Relaxed structures: In2NSb

Films of In2NSb with (11-20) faces were cut to different thicknesses. Each has the bulk's composition, and bare surfaces. Indices refer to the conventional cell of the ordered crystal (R3m). The in-plane lattice was held at the bulk's, and all atoms relaxed.

In2NSb (R3m), relaxed in PBEsol (Quantum ESPRESSO):
{"group": "R3m", "cell": {"a": 3.883, "c": 21.62}, "sites": [["In", "3a", 0, 0, 0.0182], ["In", "3a", 0, 0, 0.4743], ["N", "3a", 0, 0, 0.3746], ["Sb", "3a", 0, 0, 0.8829]]}

The (11-20) surface of In2NSb (R3m), 3.9 Å film, relaxed in PBEsol (Quantum ESPRESSO):
8
Lattice="7.5457 -0.0019 0 -1.9975 6.4237 0 0 0 14.9405" pbc="T T F"
Sb 1.364 4.117 5.82
N 6.076 0.934 7.079
In 6.618 2.955 7.139
In 4.195 0.018 7.217
In 3.197 3.23 7.724
In 5.62 6.167 7.801
N 5.077 4.146 7.861
Sb 2.363 0.905 9.12

The (11-20) surface of In2NSb (R3m), 5.8 Å film, relaxed in PBEsol (Quantum ESPRESSO):
12
Lattice="7.5457 -0.0019 0 -1.9975 6.4237 0 0 0 16.8811" pbc="T T F"
Sb 1.639 3.819 5.907
In 4.243 0.066 6.537
N 6.137 0.926 6.762
In 6.503 2.999 6.893
Sb 2.33 0.848 8.441
In 3.032 3.577 8.441
N 5.223 4.099 8.441
In 5.135 6.353 8.441
In 6.503 2.999 9.988
N 6.137 0.926 10.119
In 4.243 0.066 10.344
Sb 1.639 3.819 10.974

The (11-20) surface of In2NSb (R3m), 7.8 Å film, relaxed in PBEsol (Quantum ESPRESSO):
16
Lattice="7.5457 -0.0019 0 -1.9975 6.4237 0 0 0 18.8216" pbc="T T F"
Sb 1.593 3.891 5.656
In 4.238 0.021 6.695
N 6.094 0.957 7.033
In -0.887 3.013 7.036
In 3.163 3.437 8.004
N 5.242 4.056 8.372
In 5.121 6.293 8.543
Sb 2.401 0.807 8.652
Sb 1.403 4.019 10.17
In 6.119 3.081 10.278
N 6.241 0.844 10.45
In 4.161 0.225 10.817
N 5.095 4.169 11.789
In -1.885 6.225 11.786
In 3.24 3.232 12.127
Sb 2.591 0.679 13.165
